Crystal record: RuCo3PtSi10 (Imm2)

RuCo3PtSi10 was built from RuCo3NiSi10 (Imm2; itself made from CoSi2 by substitution) by replacing Ni by Pt.

How was it computed?
The geometry is from r2SCAN (VASP, 450 eV cutoff) under symmetry constraints. Values from PBEsol (VASP) and the machine-learned potential MACE-MPA-0 follow a separate relaxation.

Computing times, on virtual CPUs of a shared Intel Xeon server
Method | k-points | One run
r2SCAN (VASP) | 8×8×8 | 3.4 min on 16 CPUs
PBEsol (VASP) | 8×8×8 | 2.2 min on 6 CPUs
rSCAN (VASP) | 8×8×8 | 5.5 min on 8 CPUs
MACE-MPA-0 | n/a | under 1 s on 1 CPU
One run is the wall time to compute the 15-atom cell from scratch, at fixed geometry with those k-points, plus any analysis of its bands, orbitals and charges, which differs between methods.

The properties listed below are for a state with no moment on Co. The density of states is a broadened average over interpolated bands, and can be 20% or more from the value at the Fermi level itself. The k-mesh alone can make changes of about 3% in the density of states, so its trend here is hardly resolved.

What does the calculation predict?
Property | Method and value
Formation energy (eV/atom) | r2SCAN gives −0.392, PBEsol gives −0.518, MACE-MPA-0 gives −0.436
Volume per atom (Å³) | r2SCAN gives 13.60, PBEsol gives 13.58, MACE-MPA-0 gives 14.03
Bulk modulus (GPa) | MACE-MPA-0 gives 165
Density of states within 0.4 eV of E_F (states/eV per atom) | r2SCAN gives 0.35, PBEsol gives 0.38

It has no band gap in r2SCAN.

What is known of its stability?
At 0 K, MACE-MPA-0 finds it unstable, with imaginary vibration in a supercell of 60 atoms (down to 69i cm⁻¹).

Where are the atoms?
data_RuCo3PtSi10
_symmetry_space_group_name_H-M 'Imm2'
_symmetry_Int_Tables_number 44
_cell_length_a 3.8
_cell_length_b 5.588
_cell_length_c 19.212
_cell_angle_alpha 90
_cell_angle_beta 90
_cell_angle_gamma 90
loop_
_atom_site_label
_atom_site_fract_x
_atom_site_fract_y
_atom_site_fract_z
Si1 0 0.2653 0.3082
Si2 0 0.2326 0.0913
Si3 0 0.2602 0.9004
Si4 0 0.2229 0.7052
Si5 0 0.2608 0.4942
Co1 0 0 0.9939
Co2 0 0 0.8055
Co3 0 0 0.3995
Pt1 0 0 0.2049
Ru1 0 0 0.5974